Relaxed structures: Mg2ScWO6

In Mg2ScWO6, one Mg atom in 8 (site 2 of 2) was replaced by Li, Ca or Sr. All runs used one cell of 40 atoms, in which the atoms and the lattice relaxed.

Mg2ScWO6 (R3), relaxed in PBEsol:
{"group": "R3", "cell": {"a": 5.18, "c": 14.011}, "sites": [["Mg", "3a", 0, 0, 0.4937], ["Mg", "3a", 0, 0, 0.9954], ["O", "9b", 0.0069, 0.3686, 0.0541], ["O", "9b", 0.0077, 0.7104, 0.8833], ["Sc", "3a", 0, 0, 0.2832], ["W", "3a", 0, 0, 0.7894]]}

Li substituting for Mg (site 2 of 2) in Mg2ScWO6 (R3), 1 in 8, relaxed in r2SCAN:
{"group": "R3", "cell": {"a": 10.354, "c": 14.006}, "sites": [["Li", "3a", 0, 0, 0.517], ["Mg", "3a", 0, 0, 0.0026], ["Mg", "9b", 0.1657, 0.3353, 0.332], ["Mg", "9b", 0.1673, 0.3364, 0.8321], ["O", "9b", 0.0164, 0.8476, 0.7262], ["O", "9b", 0.0171, 0.3474, 0.7271], ["O", "9b", 0.0212, 0.6842, 0.2213], ["O", "9b", 0.0235, 0.1847, 0.2216], ["O", "9b", 0.1473, 0.0013, 0.8887], ["O", "9b", 0.1528, 0.6689, 0.7277], ["O", "9b", 0.1594, 0.4744, 0.2216], ["O", "9b", 0.1698, 0.1552, 0.3895], ["Sc", "3a", 0, 0, 0.2879], ["Sc", "9b", 0.1669, 0.3341, 0.6217], ["W", "3a", 0, 0, 0.795], ["W", "9b", 0.1685, 0.8277, 0.127]]}

Li substituting for Mg (site 2 of 2) in Mg2ScWO6 (R3), 1 in 8, relaxed in PBEsol:
{"group": "R3", "cell": {"a": 10.353, "c": 13.972}, "sites": [["Li", "3a", 0, 0, 0.4863], ["Mg", "3a", 0, 0, 0.9967], ["Mg", "9b", 0.0012, 0.4992, 0.0003], ["Mg", "9b", 0.0028, 0.5008, 0.5002], ["O", "9b", 0.0019, 0.8181, 0.9395], ["O", "9b", 0.0028, 0.3181, 0.9404], ["O", "9b", 0.0031, 0.1484, 0.1114], ["O", "9b", 0.0052, 0.6501, 0.1123], ["O", "9b", 0.0157, 0.8465, 0.6109], ["O", "9b", 0.0181, 0.1927, 0.4454], ["O", "9b", 0.1689, 0.1513, 0.2743], ["O", "9b", 0.1734, 0.4827, 0.4453], ["Sc", "3a", 0, 0, 0.7105], ["Sc", "9b", 0.1666, 0.3335, 0.0443], ["W", "3a", 0, 0, 0.2045], ["W", "9b", 0.0064, 0.5043, 0.2057]]}

Ca substituting for Mg (site 2 of 2) in Mg2ScWO6 (R3), 1 in 8, relaxed in r2SCAN:
{"group": "R3", "cell": {"a": 10.478, "c": 14.02}, "sites": [["Ca", "3a", 0, 0, 0.4924], ["Mg", "3a", 0, 0, 0.0052], ["Mg", "9b", 0.0012, 0.5004, 0.5053], ["Mg", "9b", 0.166, 0.3351, 0.3378], ["O", "9b", 0.0002, 0.1452, 0.1177], ["O", "9b", 0.0044, 0.3186, 0.9454], ["O", "9b", 0.005, 0.8227, 0.9455], ["O", "9b", 0.0051, 0.6488, 0.1179], ["O", "9b", 0.0188, 0.2093, 0.4484], ["O", "9b", 0.0198, 0.8481, 0.6143], ["O", "9b", 0.1673, 0.1512, 0.2825], ["O", "9b", 0.1752, 0.4882, 0.4515], ["Sc", "3a", 0, 0, 0.7158], ["Sc", "9b", 0.0063, 0.5036, 0.7157], ["W", "3a", 0, 0, 0.2121], ["W", "9b", 0.1687, 0.3385, 0.5445]]}

Ca substituting for Mg (site 2 of 2) in Mg2ScWO6 (R3), 1 in 8, relaxed in PBEsol:
{"group": "R3", "cell": {"a": 10.47, "c": 13.985}, "sites": [["Ca", "3a", 0, 0, 0.5129], ["Mg", "3a", 0, 0, 0.0007], ["Mg", "9b", 0.0021, 0.4995, 0.0017], ["Mg", "9b", 0.167, 0.3345, 0.8342], ["O", "9b", 0.0172, 0.8498, 0.7224], ["O", "9b", 0.0204, 0.3495, 0.7261], ["O", "9b", 0.021, 0.178, 0.2206], ["O", "9b", 0.0237, 0.6839, 0.2206], ["O", "9b", 0.1424, 0.4577, 0.2233], ["O", "9b", 0.1464, 0.0021, 0.8873], ["O", "9b", 0.1547, 0.6711, 0.726], ["O", "9b", 0.1709, 0.1506, 0.391], ["Sc", "3a", 0, 0, 0.2905], ["Sc", "9b", 0.1689, 0.8298, 0.6237], ["W", "3a", 0, 0, 0.7936], ["W", "9b", 0.005, 0.5018, 0.7948]]}

Sr substituting for Mg (site 2 of 2) in Mg2ScWO6 (R3), 1 in 8, relaxed in r2SCAN:
{"group": "R3", "cell": {"a": 10.568, "c": 13.922}, "sites": [["Mg", "3a", 0, 0, 0.9998], ["Mg", "9b", 0.005, 0.5008, 0.4987], ["Mg", "9b", 0.1644, 0.3371, 0.3315], ["O", "9b", 0.0044, 0.6487, 0.1127], ["O", "9b", 0.0053, 0.8245, 0.9405], ["O", "9b", 0.006, 0.3154, 0.9411], ["O", "9b", 0.0164, 0.2229, 0.445], ["O", "9b", 0.0214, 0.8469, 0.6066], ["O", "9b", 0.1454, 0.0028, 0.115], ["O", "9b", 0.1634, 0.1488, 0.2839], ["O", "9b", 0.1749, 0.0222, 0.7788], ["Sc", "3a", 0, 0, 0.7069], ["Sc", "9b", 0.0119, 0.5073, 0.7107], ["Sr", "3a", 0, 0, 0.4607], ["W", "3a", 0, 0, 0.2084], ["W", "9b", 0.1697, 0.3398, 0.5395]]}

Sr substituting for Mg (site 2 of 2) in Mg2ScWO6 (R3), 1 in 8, relaxed in PBEsol:
{"group": "R3", "cell": {"a": 10.56, "c": 13.883}, "sites": [["Mg", "3a", 0, 0, 0.0002], ["Mg", "9b", 0.0045, 0.4985, 0.003], ["Mg", "9b", 0.1672, 0.3381, 0.8357], ["O", "9b", 0.0002, 0.1444, 0.8843], ["O", "9b", 0.016, 0.8521, 0.7156], ["O", "9b", 0.0225, 0.1742, 0.2213], ["O", "9b", 0.0231, 0.684, 0.2201], ["O", "9b", 0.025, 0.353, 0.7248], ["O", "9b", 0.127, 0.4442, 0.2214], ["O", "9b", 0.1565, 0.6711, 0.7255], ["O", "9b", 0.1736, 0.1516, 0.3932], ["Sc", "3a", 0, 0, 0.2948], ["Sc", "9b", 0.1707, 0.8266, 0.6232], ["Sr", "3a", 0, 0, 0.5378], ["W", "3a", 0, 0, 0.7913], ["W", "9b", 0.0071, 0.5032, 0.7946]]}
